LaLuS2 (R3m)

LaLuS2 was derived from LaYS2 (R3m) by replacing Y by Lu.

How was it computed?
Our DFT code relaxed the cell in r2SCAN, with our DFT code's soft PAW datasets, plane waves to 500 eV, Gaussian smearing of 0.1 eV. A copy was also relaxed with PBEsol (our DFT code).

Computing times, on virtual CPUs of a shared AMD EPYC server
Method | k-points | One run
r2SCAN (our DFT code) | 11×11×11 | 93 s on 1 CPU
PBEsol (our DFT code) | 11×11×11 | 43 s on 1 CPU
rSCAN (GPAW) | 11×11×11 | not given
HSE06 (our DFT code) | 9×9×9 | 60 s on 6 CPUs
One run is the wall time to compute the 4-atom cell from scratch, at fixed geometry with those k-points, plus any analysis of its bands, orbitals and charges, which differs between methods.

The formation energy's elemental references include the S8 molecule. The plasma energy is the unscreened one, from the bands' slopes on the Fermi surface, which was sampled on a fine grid of its own, and not on the k-mesh. It is not the plasmon's energy, which is shifted by transitions between bands. Among metals that have been measured, Drude fits to optical data mostly come within 10% of such values for simple and noble metals. They are up to about 40% lower for transition metals and their compounds, and lower still for strongly correlated ones. The mean over directions is a root mean square. The resistivity is only the part that phonons cause in a perfect, ordered crystal, by the Boltzmann equation with harmonic phonons and no thermal expansion. In tests, half of 74 compounds measured 1.1 to 2 times r2SCAN's value, or 1.2 to 2.1 times PBEsol's, in part from their defects. A quarter measured more, carbides often several times as much, and a few about a third less than was computed. The mean over directions is the inverse of the mean conductivity, and is near a polycrystal's value.

What does the calculation predict?
Formation energy (eV/atom): r2SCAN gives −2.246, PBEsol gives −2.063
Volume per atom (Å³): r2SCAN gives 22.74, PBEsol gives 21.77
Resistivity from phonons at 300 K (mean over directions), in μΩ cm: r2SCAN gives 34.7, PBEsol gives 24.8
Drude plasma energy (mean over directions), in eV: r2SCAN gives 2.33, PBEsol gives 2.74

It has no band gap in r2SCAN, and the states at the Fermi level are mainly La d and Lu d. It has none in HSE06 either.

What is known of its stability?
At 0 K, r2SCAN finds no imaginary vibration in a supercell of 256 atoms.

Where are the atoms?
The crystal is trigonal, R3m (No. 160, hexagonal axes), with a = 3.885 Å, c = 20.873 Å. Its sites are S 3a (0, 0, 0.5775), 3a (0, 0, 0.7664); Lu 3a (0, 0, 0.1769); La 3a (0, 0, 0.0003).